Relaxed structures from a DFT study of interstitial Zn in Si2CN4 (Aea2)

They can include metastable forms and reference structures, such as a clean host or a free molecule. Learned potentials proposed many of the starting structures, and made any amorphous part.

A periodic cell (C12N48Si24Zn, charge -1, atomic moments summing to 0.6 μB), relaxed in r2SCAN:
85
Lattice="10.9346 0 0 5.4673 -6.963 -7.2743 5.4673 6.963 -7.2743" pbc="T T T"
C 11.009 -0.046 -14.348
C 16.296 -0.015 -14.348
Zn 19.114 -0.044 -14.296
C 19.119 -0.035 -12.259
N 13.824 -1.228 -11.88
C 13.651 -0.036 -11.912
N 13.477 1.157 -11.889
N 19.293 -1.194 -11.712
N 18.945 1.129 -11.725
Si 7.662 -4.171 -9.728
Si 13.128 -4.229 -9.709
Si 15.852 -2.854 -9.717
Si 10.389 -2.837 -9.724
Si 11.459 2.793 -9.714
Si 16.915 2.776 -9.724
Si 8.709 4.101 -9.726
Si 14.184 4.17 -9.716
C 10.921 -0.023 -9.47
C 16.387 -0.037 -9.476
N 10.763 -1.217 -9.427
N 16.228 -1.231 -9.448
N 11.098 1.169 -9.436
N 16.523 1.16 -9.427
N 11.606 -3.804 -8.973
N 17.078 -3.822 -8.973
N 8.88 -3.219 -8.965
N 14.339 -3.207 -8.971
N 7.492 3.147 -8.961
N 12.97 3.158 -8.967
N 10.229 3.758 -8.97
N 15.704 3.752 -8.97
Si 5.995 -4.168 -7.296
Si 11.44 -4.158 -7.306
Si 8.721 -2.853 -7.295
Si 14.173 -2.864 -7.294
Si 7.652 2.778 -7.292
Si 13.138 2.808 -7.293
Si 10.376 4.106 -7.294
Si 15.873 4.098 -7.301
N 10.987 -5.781 -7.06
C 8.184 -0.039 -7.067
C 13.659 -0.028 -7.054
N 5.404 5.717 -7.056
N 5.659 -5.809 -7.028
N 8.324 -1.235 -7.032
N 13.792 -1.229 -7.021
N 8.042 1.157 -7.039
N 13.525 1.174 -7.028
N 10.692 5.751 -7.026
N 12.97 -3.87 -6.553
N 14.339 3.817 -6.552
N 7.505 -3.821 -6.54
N 10.237 -3.189 -6.543
N 15.697 -3.219 -6.548
N 6.135 3.117 -6.541
N 11.613 3.16 -6.547
N 8.868 3.747 -6.538
Si 13.138 -4.257 -4.85
Si 7.666 -4.168 -4.859
Si 4.915 -2.86 -4.867
Si 10.401 -2.856 -4.86
Si 5.974 2.785 -4.856
Si 11.459 2.791 -4.869
Si 8.708 4.098 -4.858
Si 14.171 4.194 -4.846
N 5.285 -1.232 -4.622
N 10.789 -1.229 -4.618
C 5.444 -0.036 -4.636
C 10.927 -0.033 -4.646
N 5.585 1.16 -4.602
N 11.082 1.163 -4.628
N 6.143 -3.82 -4.119
N 11.613 -3.828 -4.12
N 3.401 -3.206 -4.125
N 8.89 -3.221 -4.117
N 7.487 3.148 -4.115
N 12.975 3.135 -4.128
N 4.764 3.764 -4.12
N 10.233 3.754 -4.121
N 8.385 -1.183 -2.326
N 7.992 1.133 -2.268
N 2.883 -1.23 -2.183
C 2.715 -0.036 -2.219
N 2.545 1.157 -2.189
C 8.188 -0.037 -1.801

A periodic cell (C12N48Si24Zn, charge -1, atomic moments summing to 0.6 μB), relaxed in r2SCAN:
85
Lattice="10.9346 0 0 5.4673 -6.963 -7.2743 5.4673 6.963 -7.2743" pbc="T T T"
C 10.935 -0.041 -14.357
Zn 16.419 -0.358 -12.083
N 19.331 -1.174 -11.914
C 13.55 -0.066 -11.88
C 19.242 0.032 -11.922
N 13.391 1.128 -11.859
N 19.141 1.233 -11.882
N 13.716 -1.263 -11.847
C 16.429 -0.079 -10.024
Si 13.139 -4.198 -9.692
Si 7.668 -4.129 -9.706
Si 10.417 -2.821 -9.689
Si 15.878 -2.772 -9.698
Si 16.939 2.668 -9.724
Si 11.437 2.842 -9.68
Si 14.22 4.071 -9.705
Si 8.708 4.157 -9.685
N 16.623 1.079 -9.474
N 10.81 -1.186 -9.433
N 16.221 -1.193 -9.382
C 10.903 0.019 -9.448
N 10.99 1.224 -9.408
N 11.616 -3.827 -8.959
N 17.08 -3.822 -8.966
N 8.887 -3.158 -8.954
N 14.356 -3.224 -8.962
N 7.525 3.131 -8.96
N 15.728 3.7 -8.968
N 12.973 3.14 -8.949
N 10.257 3.878 -8.941
Si 5.991 -4.175 -7.294
Si 11.459 -4.218 -7.274
Si 8.73 -2.843 -7.267
Si 14.201 -2.844 -7.296
Si 7.675 2.782 -7.287
Si 13.13 2.79 -7.272
Si 15.881 4.087 -7.307
Si 10.407 4.203 -7.24
N 16.235 5.728 -7.077
N 5.635 -5.81 -7.029
N 8.359 -1.225 -6.968
N 13.831 -1.22 -7.006
C 8.201 -0.03 -7.01
C 13.663 -0.028 -7.042
N 8.065 1.167 -6.97
N 13.471 1.162 -7.002
N 11.131 -5.828 -6.884
N 10.768 5.812 -6.732
N 7.508 -3.829 -6.529
N 12.983 -3.805 -6.539
N 10.248 -3.209 -6.534
N 15.708 -3.221 -6.527
N 6.163 3.152 -6.524
N 11.616 3.165 -6.529
N 8.878 3.771 -6.53
N 14.363 3.759 -6.534
Si 7.651 -4.181 -4.85
Si 13.166 -4.123 -4.863
Si 10.417 -2.866 -4.858
Si 4.942 -2.827 -4.862
Si 5.98 2.798 -4.853
Si 11.457 2.804 -4.855
Si 8.699 4.082 -4.852
Si 14.209 4.144 -4.864
N 5.365 -1.208 -4.641
N 10.723 -1.214 -4.604
C 5.449 -0.007 -4.642
C 10.93 -0.026 -4.62
N 5.529 1.195 -4.583
N 11.133 1.165 -4.577
N 6.147 -3.794 -4.09
N 11.651 -3.806 -4.119
N 8.9 -3.252 -4.108
N 3.429 -3.132 -4.095
N 7.504 3.095 -4.101
N 12.973 3.202 -4.109
N 4.788 3.805 -4.102
N 10.233 3.777 -4.121
N 8.402 -1.253 -2.184
C 8.206 -0.063 -2.197
C 2.722 0.011 -2.196
N 8.022 1.129 -2.159
N 2.627 1.212 -2.202
N 2.799 -1.193 -2.138
C 5.449 -0.019 -0.11

A periodic cell (C12N48Si24Zn, charge -2), relaxed in r2SCAN:
85
Lattice="10.9346 0 0 5.4673 -6.963 -7.2743 5.4673 6.963 -7.2743" pbc="T T T"
C 16.419 -0.022 -14.319
C 21.17 0.012 -13.728
C 19.966 0.058 -12.65
N 19.534 1.255 -12.363
N 19.521 -1.073 -12.151
N 13.835 -1.247 -11.853
C 13.679 -0.051 -11.877
N 13.523 1.144 -11.837
Si 7.71 -4.241 -9.722
Si 13.121 -4.182 -9.722
Si 10.376 -2.861 -9.714
Si 15.899 -2.912 -9.694
Si 11.46 2.783 -9.724
Si 16.99 2.769 -9.73
Si 14.226 4.084 -9.719
Si 8.773 4.249 -9.734
N 16.311 -1.271 -9.47
C 16.485 -0.075 -9.473
C 10.942 -0.047 -9.489
N 11.102 1.147 -9.496
N 10.804 -1.243 -9.414
N 16.652 1.123 -9.41
N 11.606 -3.834 -8.976
N 8.86 -3.16 -8.953
N 14.351 -3.223 -8.978
N 12.988 3.133 -8.974
N 7.535 3.218 -8.975
N 15.746 3.747 -8.971
N 17.065 -3.942 -8.943
N 10.261 3.724 -8.95
Si 11.459 -4.158 -7.293
Si 8.689 -2.87 -7.279
Si 14.209 -2.852 -7.301
Si 7.666 2.815 -7.314
Si 13.109 2.767 -7.291
Si 10.395 4.123 -7.295
Si 15.822 4.136 -7.266
Si 5.928 -4.306 -7.239
N 13.939 -1.206 -7.082
C 13.643 -0.043 -7.097
N 13.341 1.119 -7.066
N 8.026 1.163 -7.078
N 11.142 -5.795 -7.001
N 8.308 -1.235 -6.951
C 8.166 -0.037 -7.044
N 10.769 5.749 -7.01
N 16.062 5.802 -7.007
N 5.481 -5.901 -6.884
N 12.942 -3.726 -6.56
N 15.718 -3.198 -6.56
N 7.496 -3.894 -6.54
N 10.222 -3.219 -6.536
N 6.166 3.205 -6.54
N 11.605 3.155 -6.545
N 14.352 3.644 -6.54
N 8.884 3.755 -6.53
Si 13.294 -4.273 -4.931
Si 7.682 -4.191 -4.86
Si 10.474 -2.9 -4.861
Si 4.948 -2.845 -4.883
Si 5.97 2.799 -4.87
Si 11.513 2.806 -4.862
Si 14.202 4.244 -4.902
Si 8.743 4.085 -4.849
N 5.449 -1.239 -4.713
C 5.511 -0.037 -4.702
N 5.625 1.163 -4.677
N 10.856 -1.257 -4.595
C 11.036 -0.058 -4.627
N 11.202 1.139 -4.613
N 11.694 -3.924 -4.153
N 6.175 -3.812 -4.117
N 3.445 -3.175 -4.122
N 8.932 -3.24 -4.12
N 7.504 3.131 -4.126
N 12.959 3.3 -4.09
N 10.243 3.698 -4.1
N 4.766 3.758 -4.111
N 2.842 1.189 -2.424
N 3.269 -1.081 -2.34
N 8.385 -1.24 -2.207
C 8.205 -0.048 -2.224
N 8.034 1.146 -2.189
C 2.522 -0.036 -2.076
Zn 1.001 -0.291 -0.909

A periodic cell (C12N48Si24Zn, charge -3, atomic moments summing to 0.5 μB), relaxed in r2SCAN:
85
Lattice="10.9346 0 0 5.4673 -6.963 -7.2743 5.4673 6.963 -7.2743" pbc="T T T"
C 10.897 0.035 -14.268
C 16.3 0.027 -14.349
N 19.315 -1.232 -11.894
N 13.968 -1.147 -11.891
C 13.761 0.044 -11.897
C 19.133 -0.043 -11.862
N 13.556 1.235 -11.856
N 18.955 1.145 -11.751
Si 7.637 -4.163 -9.685
Si 13.205 -4.192 -9.669
Si 10.427 -2.864 -9.677
Si 15.838 -2.824 -9.678
Si 11.533 2.826 -9.689
Si 16.918 2.824 -9.698
Si 8.743 4.102 -9.705
Si 14.219 4.283 -9.694
N 16.324 -1.197 -9.54
C 10.975 -0.024 -9.483
C 16.419 0.003 -9.475
N 11.165 1.168 -9.505
N 10.763 -1.214 -9.437
N 16.541 1.2 -9.37
N 10.252 3.735 -8.951
N 11.636 -3.854 -8.946
N 17.07 -3.773 -8.912
N 8.892 -3.222 -8.948
N 14.319 -3.063 -8.903
N 7.517 3.16 -8.941
N 13.031 3.2 -8.932
N 15.74 3.817 -8.94
Si 11.487 -4.186 -7.26
Si 8.758 -2.841 -7.274
Si 7.672 2.824 -7.261
Si 10.401 4.164 -7.285
Si 15.86 4.151 -7.266
Si 5.951 -4.087 -7.229
Si 14.054 -2.619 -7.185
Si 13.123 2.691 -7.221
N 8.368 -1.198 -7.074
C 8.203 -0.005 -7.061
N 10.569 5.821 -7.126
N 8.023 1.187 -7.003
N 5.303 5.796 -6.968
N 10.977 -5.752 -6.9
N 5.576 -5.727 -6.939
N 13.278 1.135 -6.777
N 13.413 -1.219 -6.697
N 10.266 -3.188 -6.556
N 13.021 -3.931 -6.533
N 7.507 -3.759 -6.51
N 15.687 -3.067 -6.516
N 6.171 3.207 -6.51
N 11.648 3.341 -6.511
N 14.379 3.727 -6.515
N 8.892 3.775 -6.514
C 12.837 -0.057 -6.314
C 11.703 -0.066 -5.322
Si 10.532 -2.696 -4.898
Si 11.485 2.734 -4.901
Si 14.2 4.09 -4.852
Si 13.134 -4.196 -4.85
Si 7.741 -4.073 -4.826
Si 4.93 -2.791 -4.835
N 11.092 -1.16 -4.772
N 11.146 1.105 -4.784
Si 6.028 2.838 -4.832
Si 8.769 4.142 -4.831
C 5.471 0.015 -4.569
N 5.697 1.197 -4.607
N 5.244 -1.166 -4.48
N 11.627 -3.831 -4.096
N 6.196 -3.74 -4.094
N 3.441 -3.249 -4.088
N 8.97 -3.095 -4.118
N 12.979 3.173 -4.072
N 7.509 3.257 -4.076
N 10.25 3.697 -4.07
N 4.782 3.762 -4.082
Zn 9.865 0.223 -3.519
N 8.311 1.184 -2.377
N 8.628 -1.002 -2.342
N 2.912 -1.219 -2.206
C 2.705 -0.032 -2.197
N 2.491 1.155 -2.115
C 7.822 0.002 -1.923

A periodic cell (C12N48Si24Zn, charge -3, atomic moments summing to 0.6 μB), relaxed in r2SCAN:
85
Lattice="10.9346 0 0 5.4673 -6.963 -7.2743 5.4673 6.963 -7.2743" pbc="T T T"
C 10.925 -0.026 -14.249
C 15.713 0.053 -13.868
C 14.574 0.107 -12.683
N 14.16 1.308 -12.353
N 14.146 -1.025 -12.171
C 19.062 -0.071 -11.858
N 19.263 -1.26 -11.803
N 18.85 1.115 -11.844
Si 7.615 -4.212 -9.676
Si 13.157 -4.15 -9.705
Si 10.39 -2.892 -9.69
Si 15.835 -2.834 -9.668
Si 11.5 2.782 -9.716
Si 16.889 2.807 -9.679
Si 8.716 4.055 -9.712
Si 14.198 4.275 -9.673
N 10.685 -1.228 -9.457
C 16.39 -0.023 -9.459
N 16.482 1.179 -9.451
N 16.319 -1.225 -9.401
C 10.944 -0.049 -9.448
N 11.192 1.133 -9.375
N 10.234 3.722 -8.956
N 11.608 -3.825 -8.917
N 17.042 -3.828 -8.922
N 8.867 -3.271 -8.943
N 14.315 -3.099 -8.907
N 7.49 3.103 -8.936
N 12.974 3.234 -8.935
N 15.703 3.769 -8.904
Si 8.706 -2.868 -7.274
Si 13.098 2.859 -7.268
Si 10.317 4.192 -7.277
Si 11.368 -4.254 -7.243
Si 5.946 -4.143 -7.225
Si 14.152 -2.824 -7.221
Si 7.622 2.761 -7.242
Si 15.876 4.106 -7.225
N 10.525 5.867 -7.225
N 10.862 -5.845 -7.113
N 8.349 -1.236 -7.103
C 8.164 -0.05 -7.075
N 5.579 -5.787 -6.952
C 13.568 0.001 -6.992
N 7.996 1.137 -7.017
N 13.4 1.199 -7.02
N 13.709 -1.198 -6.918
N 5.345 5.734 -6.923
N 12.931 -3.857 -6.516
N 7.458 -3.757 -6.527
N 15.678 -3.159 -6.474
N 10.23 -3.145 -6.52
N 6.116 3.091 -6.476
N 11.602 3.285 -6.509
N 8.858 3.68 -6.523
N 14.343 3.762 -6.492
Si 7.815 -4.272 -4.891
Si 11.41 2.844 -4.851
Si 8.736 4.288 -4.89
Si 13.105 -4.194 -4.842
Si 4.996 -2.775 -4.768
Si 10.379 -2.814 -4.838
Si 6.021 2.677 -4.757
Si 14.189 4.075 -4.81
C 10.922 0.005 -4.678
N 11.03 1.204 -4.718
N 10.842 -1.196 -4.616
N 5.289 -1.208 -4.391
N 5.753 1.097 -4.397
N 6.212 -3.93 -4.131
N 11.604 -3.784 -4.079
N 3.427 -3.291 -4.096
N 8.875 -3.129 -4.069
N 12.942 3.119 -4.081
N 7.499 3.347 -4.078
N 4.753 3.709 -4.082
N 10.22 3.783 -4.064
C 5.538 -0.056 -3.813
N 8.292 1.268 -2.258
N 2.783 -1.288 -2.206
C 2.638 -0.091 -2.214
N 2.455 1.102 -2.161
N 8.622 -1.062 -2.143
C 7.942 0.036 -2.071
Zn 5.882 -0.124 -1.692

A periodic cell (C12N48Si24Zn, charge -4), relaxed in r2SCAN:
85
Lattice="10.9346 0 0 5.4673 -6.963 -7.2743 5.4673 6.963 -7.2743" pbc="T T T"
C 21.262 0.014 -13.869
C 20.062 0.109 -12.682
N 19.663 1.314 -12.339
N 19.616 -1.03 -12.195
C 13.67 -0.016 -11.864
N 13.855 -1.207 -11.799
N 13.463 1.172 -11.846
Si 13.138 -4.14 -9.689
Si 15.928 -2.863 -9.684
Si 10.416 -2.775 -9.7
Si 17.012 2.817 -9.726
Si 11.484 2.862 -9.704
Si 14.251 4.127 -9.711
Si 8.767 4.282 -9.666
Si 7.776 -4.2 -9.639
N 10.791 -1.146 -9.459
C 10.957 0.043 -9.498
N 11.14 1.229 -9.475
N 16.264 -1.214 -9.402
C 16.486 -0.027 -9.436
N 16.702 1.16 -9.397
N 11.66 -3.686 -8.97
N 14.397 -3.219 -8.952
N 13.006 3.184 -8.955
N 15.754 3.745 -8.956
N 10.276 3.775 -8.955
N 17.127 -3.837 -8.925
N 8.911 -3.08 -8.925
N 7.556 3.239 -8.941
N 10.525 -5.622 -7.472
Si 11.328 -4.198 -7.319
Si 14.154 -2.872 -7.277
Si 13.098 2.825 -7.263
Si 7.708 2.871 -7.272
Si 15.86 4.173 -7.264
Si 10.416 4.323 -7.303
N 10.553 5.972 -7.259
N 5.453 -5.887 -7.216
Si 5.932 -4.264 -7.247
Si 8.734 -2.811 -7.231
N 13.815 -1.222 -7.051
C 13.567 -0.039 -7.092
N 13.331 1.142 -7.111
N 8.246 -1.191 -6.956
C 8.163 0.012 -7.024
N 8.042 1.214 -7.048
N 16.124 5.8 -7.05
N 12.907 -3.829 -6.583
N 7.492 -3.821 -6.522
N 15.699 -3.167 -6.529
N 10.259 -3.085 -6.487
N 6.193 3.226 -6.52
N 11.635 3.307 -6.491
N 14.394 3.638 -6.522
N 8.93 3.795 -6.505
Si 13.286 -4.268 -4.925
Si 4.927 -2.811 -4.854
Si 6.024 2.859 -4.851
Si 14.254 4.276 -4.899
Si 7.698 -4.138 -4.85
Si 10.517 -2.706 -4.795
Si 11.534 2.743 -4.801
Si 8.792 4.127 -4.838
C 5.489 0.021 -4.654
N 5.353 -1.176 -4.627
N 11.221 1.13 -4.612
N 5.637 1.218 -4.637
N 10.818 -1.162 -4.364
N 11.703 -3.903 -4.141
N 6.179 -3.75 -4.107
N 8.937 -3.207 -4.102
N 3.417 -3.097 -4.088
N 7.556 3.16 -4.103
N 13.061 3.266 -4.055
N 4.822 3.808 -4.091
N 10.29 3.773 -4.08
C 11.092 0.034 -3.872
N 8.373 -1.208 -2.166
C 8.175 -0.019 -2.194
N 7.942 1.166 -2.17
N 2.983 -1.091 -2.007
Zn 11.572 0.273 -1.881
N 2.634 1.181 -1.876
C 3.361 0.08 -1.556
C 4.625 0.142 -0.489

A periodic cell (C12N48Si24Zn), relaxed in r2SCAN:
85
Lattice="10.9346 0 0 5.4673 -6.963 -7.2743 5.4673 6.963 -7.2743" pbc="T T T"
C 16.379 -0.019 -14.489
C 10.938 -0.038 -14.342
N 13.702 -1.245 -11.864
N 19.358 -1.196 -11.911
C 13.554 -0.046 -11.901
C 19.261 0.006 -11.924
N 13.418 1.151 -11.877
N 19.153 1.208 -11.879
Zn 16.431 -0.175 -11.808
Si 13.136 -4.184 -9.713
Si 7.674 -4.147 -9.713
Si 10.405 -2.814 -9.72
Si 15.874 -2.811 -9.676
Si 16.938 2.729 -9.686
Si 11.454 2.814 -9.711
Si 8.716 4.144 -9.706
Si 14.209 4.096 -9.71
C 16.414 -0.046 -9.624
N 10.765 -1.187 -9.466
C 10.904 0.009 -9.477
N 11.035 1.206 -9.428
N 16.618 1.134 -9.259
N 16.195 -1.218 -9.232
N 11.634 -3.761 -8.978
N 17.089 -3.826 -8.966
N 8.89 -3.171 -8.965
N 14.357 -3.234 -8.961
N 7.524 3.146 -8.961
N 12.977 3.139 -8.963
N 15.722 3.74 -8.969
N 10.245 3.799 -8.972
Si 5.994 -4.177 -7.29
Si 11.458 -4.144 -7.319
Si 14.191 -2.861 -7.291
Si 8.732 -2.835 -7.281
Si 7.679 2.79 -7.285
Si 13.131 2.774 -7.287
Si 10.403 4.112 -7.294
Si 15.878 4.1 -7.297
N 11.031 -5.787 -7.249
N 5.643 -5.808 -7.025
N 8.382 -1.213 -6.981
N 13.776 -1.247 -7.014
C 13.632 -0.051 -7.048
C 8.23 -0.018 -7.025
N 13.465 1.143 -7.014
N 8.094 1.179 -6.997
N 5.298 5.733 -7.05
N 10.791 5.751 -7.04
N 7.513 -3.813 -6.542
N 12.968 -3.844 -6.544
N 10.249 -3.211 -6.529
N 15.702 -3.222 -6.536
N 6.165 3.15 -6.535
N 11.617 3.152 -6.532
N 14.359 3.743 -6.547
N 8.892 3.78 -6.537
Si 7.655 -4.163 -4.865
Si 13.161 -4.16 -4.861
Si 4.934 -2.832 -4.871
Si 5.992 2.791 -4.864
Si 8.708 4.11 -4.858
Si 14.209 4.118 -4.878
Si 10.422 -2.866 -4.848
Si 11.452 2.804 -4.85
N 5.34 -1.214 -4.639
N 10.813 -1.233 -4.585
C 5.456 -0.015 -4.644
C 10.941 -0.031 -4.609
N 5.569 1.184 -4.585
N 11.069 1.173 -4.574
N 11.627 -3.879 -4.108
N 6.148 -3.798 -4.11
N 8.896 -3.224 -4.114
N 3.408 -3.144 -4.116
N 7.521 3.105 -4.12
N 12.975 3.179 -4.116
N 4.785 3.78 -4.118
N 10.25 3.826 -4.109
N 8.377 -1.236 -2.18
C 2.74 -0.003 -2.201
C 8.18 -0.047 -2.202
N 7.977 1.141 -2.162
N 2.623 1.195 -2.211
N 2.858 -1.202 -2.13

A periodic cell (C12N48Si24Zn, charge -3, atomic moments summing to 0.5 μB), relaxed in r2SCAN:
85
Lattice="10.9346 0 0 5.4673 -6.963 -7.2743 5.4673 6.963 -7.2743" pbc="T T T"
C 16.419 -0.03 -14.327
C 21.09 0.009 -13.665
C 19.986 0.056 -12.66
N 19.558 1.255 -12.256
N 19.461 -1.079 -12.161
N 13.843 -1.246 -11.857
C 13.677 -0.051 -11.884
N 13.524 1.143 -11.84
Si 7.708 -4.242 -9.73
Si 13.126 -4.186 -9.719
Si 10.372 -2.861 -9.726
Si 15.91 -2.914 -9.695
Si 11.463 2.784 -9.731
Si 16.993 2.773 -9.735
Si 14.236 4.079 -9.724
Si 8.769 4.267 -9.733
N 16.294 -1.265 -9.482
C 16.48 -0.071 -9.482
C 10.948 -0.047 -9.502
N 11.116 1.146 -9.495
N 10.81 -1.243 -9.428
N 16.65 1.125 -9.414
N 11.61 -3.827 -8.978
N 8.865 -3.165 -8.954
N 14.358 -3.224 -8.982
N 12.993 3.13 -8.983
N 7.541 3.211 -8.98
N 10.264 3.724 -8.96
N 15.75 3.739 -8.977
N 17.082 -3.917 -8.942
Si 11.476 -4.165 -7.293
Si 8.694 -2.874 -7.281
Si 14.219 -2.858 -7.3
Si 7.668 2.817 -7.319
Si 13.117 2.77 -7.297
Si 10.401 4.118 -7.305
Si 15.829 4.164 -7.262
Si 5.902 -4.339 -7.24
N 13.926 -1.21 -7.098
C 8.187 -0.034 -7.056
C 13.625 -0.048 -7.111
N 13.312 1.111 -7.082
N 8.051 1.166 -7.088
N 11.139 -5.802 -7.017
N 8.328 -1.233 -6.961
N 10.769 5.742 -7.015
N 16.08 5.779 -6.961
N 5.438 -5.886 -6.894
N 12.958 -3.738 -6.565
N 15.729 -3.173 -6.56
N 6.165 3.169 -6.558
N 7.49 -3.88 -6.549
N 10.232 -3.225 -6.544
N 11.61 3.156 -6.543
N 14.362 3.616 -6.544
N 8.893 3.751 -6.533
Si 13.317 -4.297 -4.923
Si 7.674 -4.192 -4.876
Si 10.476 -2.908 -4.866
Si 4.939 -2.835 -4.882
Si 5.974 2.804 -4.884
Si 11.517 2.809 -4.857
Si 8.739 4.084 -4.856
Si 14.204 4.264 -4.916
N 5.465 -1.235 -4.698
C 5.527 -0.033 -4.69
N 5.645 1.166 -4.663
N 10.845 -1.258 -4.609
C 11.026 -0.059 -4.636
N 11.19 1.139 -4.627
N 11.695 -3.922 -4.156
N 6.173 -3.804 -4.122
N 8.93 -3.244 -4.128
N 3.433 -3.135 -4.126
N 7.506 3.132 -4.122
N 12.97 3.289 -4.104
N 10.238 3.7 -4.105
N 4.775 3.753 -4.117
N 2.824 1.187 -2.403
N 3.249 -1.074 -2.29
N 8.38 -1.246 -2.226
C 8.207 -0.053 -2.233
N 8.031 1.141 -2.204
C 2.498 -0.029 -2.009
Zn 0.991 -0.241 -0.803

A periodic cell (C24N96Si48Zn, charge +2), relaxed in r2SCAN:
169
Lattice="0 -13.9259 0 0 0 -14.5487 10.9346 -6.963 -7.2743" pbc="T T T"
N 10.755 -8.123 -21.602
N 10.225 -17.103 -21.088
Si 7.658 -18.086 -19.403
Si 10.36 -16.718 -19.419
Si 8.724 -9.778 -19.402
N 10.673 -15.055 -19.201
N 8.375 -8.163 -19.1
C 8.206 -6.97 -19.149
N 8.044 -5.777 -19.132
N 8.872 -17.106 -18.652
N 7.527 -10.766 -18.653
N 10.25 -10.141 -18.646
Si 8.714 -16.766 -16.968
Si 7.677 -11.127 -16.976
Si 4.946 -9.792 -17.013
Si 10.404 -9.786 -16.965
Si 5.983 -4.162 -16.979
N 8.34 -15.145 -16.682
C 8.186 -13.949 -16.72
N 8.036 -12.752 -16.697
N 5.287 -8.162 -16.745
N 10.826 -8.176 -16.688
C 5.427 -6.965 -16.749
N 5.549 -5.766 -16.675
N 3.427 -10.154 -16.251
N 7.503 -17.753 -16.227
N 10.234 -17.138 -16.227
N 6.163 -10.734 -16.232
N 8.902 -10.164 -16.22
N 4.784 -3.153 -16.238
Si 7.636 -18.107 -14.55
Si 4.948 -16.667 -14.583
Si 5.991 -11.063 -14.559
Si 3.282 -9.747 -14.606
Si 10.388 -16.8 -14.546
Si 0.54 -11.087 -14.538
Si 8.748 -9.806 -14.543
N 2.926 -8.044 -14.481
Si 2.216 -4.075 -14.53
N 10.739 -15.174 -14.257
N 5.331 -15.054 -14.302
C 0.049 -13.902 -14.293
C 5.43 -13.852 -14.315
N 5.513 -12.651 -14.254
N 8.416 -8.171 -14.284
C 8.155 -6.994 -14.282
C 2.789 -6.884 -14.275
N 0.295 -12.723 -14.191
N 7.872 -5.82 -14.208
N 2.69 -5.688 -13.922
N 6.128 -17.662 -13.81
N 8.877 -17.176 -13.803
N 7.507 -10.753 -13.802
N 2.043 -10.605 -13.794
N 10.256 -10.21 -13.802
N 4.787 -10.038 -13.811
N 0.692 -3.748 -13.81
N 3.418 -3.063 -13.803
Si 8.718 -16.806 -12.132
Si 7.667 -11.156 -12.136
Si 2.216 -10.949 -12.122
Si 10.42 -9.852 -12.12
Si 4.978 -9.746 -12.128
Si 0.512 -4.1 -12.148
Si 5.959 -4.058 -12.144
Si 3.277 -2.604 -12.149
Zn 3.167 -5.458 -11.951
C 8.146 -13.994 -11.901
C 2.748 -13.754 -11.873
N 7.969 -12.799 -11.896
N 2.68 -12.557 -11.851
N 10.792 -8.231 -11.852
N 5.432 -8.081 -11.888
C 0.024 -6.927 -11.922
C 5.411 -6.892 -11.935
N 0.38 -5.765 -11.864
N 5.221 -5.661 -11.926
N 8.308 -15.189 -11.85
N 2.811 -14.964 -11.83
N 7.479 -17.791 -11.391
N 10.23 -17.176 -11.387
N 6.157 -10.728 -11.377
N 0.697 -10.644 -11.38
N 8.902 -10.22 -11.381
N 3.435 -9.953 -11.369
N 2.098 -3.717 -11.432
N 4.767 -3.056 -11.379
N 2.716 -5.76 -9.927
Si 7.639 -18.124 -9.703
Si 10.39 -16.804 -9.717
Si 4.938 -16.703 -9.671
Si 0.531 -11.097 -9.723
Si 6.009 -11.094 -9.696
Si 3.284 -9.764 -9.658
Si 8.751 -9.83 -9.715
Si 2.21 -4.088 -9.709
N 0.216 -12.75 -9.557
C 2.8 -6.941 -9.561
N 10.745 -15.173 -9.461
C 0.044 -13.943 -9.507
N 5.582 -12.705 -9.454
N 8.38 -8.204 -9.466
C 8.169 -7.018 -9.481
C 10.93 -13.983 -9.444
C 5.435 -13.899 -9.43
N 7.938 -5.835 -9.446
N 5.275 -15.092 -9.347
N 2.922 -8.1 -9.318
N 6.131 -17.718 -8.962
N 8.875 -17.173 -8.968
N 7.528 -10.781 -8.955
N 2.047 -10.723 -8.963
N 10.267 -10.174 -8.959
N 0.7 -3.83 -8.97
N 4.802 -10.105 -8.946
N 3.42 -3.185 -8.935
Si 8.704 -16.772 -7.302
Si 2.207 -11.125 -7.286
Si 7.69 -11.134 -7.276
Si 10.391 -9.753 -7.3
Si 0.542 -4.2 -7.278
Si 5.979 -4.159 -7.278
Si 4.957 -9.796 -7.25
Si 3.252 -2.83 -7.245
N 8.31 -15.147 -7.078
C 2.718 -13.949 -7.062
C 8.204 -13.947 -7.062
N 2.594 -12.752 -7.085
C 0.007 -7.026 -7.06
N 0.227 -5.841 -7.093
N 2.838 -15.148 -6.989
N 8.105 -12.745 -6.986
N 5.331 -8.178 -6.952
C 5.453 -6.98 -7.025
N 5.561 -5.779 -7.049
N 7.497 -17.739 -6.534
N 0.687 -10.796 -6.539
N 6.169 -10.788 -6.534
N 3.426 -10.162 -6.536
N 8.896 -10.14 -6.529
N 2.052 -3.84 -6.529
N 4.776 -3.18 -6.524
Si 0.528 -11.174 -4.864
Si 6.015 -11.146 -4.857
Si 3.259 -9.83 -4.855
Si 4.927 -16.762 -4.844
Si 2.211 -4.205 -4.848
C 5.469 -13.955 -4.597
N 0.162 -12.802 -4.613
N 5.659 -12.766 -4.579
N 2.874 -8.214 -4.566
C 2.739 -7.018 -4.609
N 2.605 -5.821 -4.59
C 0.011 -0.073 -4.625
N 5.279 -15.144 -4.55
N 6.144 -17.737 -4.105
N 2.042 -10.806 -4.111
N 4.784 -10.182 -4.124
N 0.696 -3.864 -4.088
N 3.411 -3.214 -4.102
Si 2.203 -11.149 -2.433
Si 0.543 -4.214 -2.408
Si 3.256 -2.84 -2.435
C 2.703 -13.964 -2.179
N 2.799 -15.168 -2.142
N 2.6 -12.764 -2.146
N 0.192 -5.831 -2.077
N 0.689 -10.783 -1.675
N 2.083 -3.873 -1.664
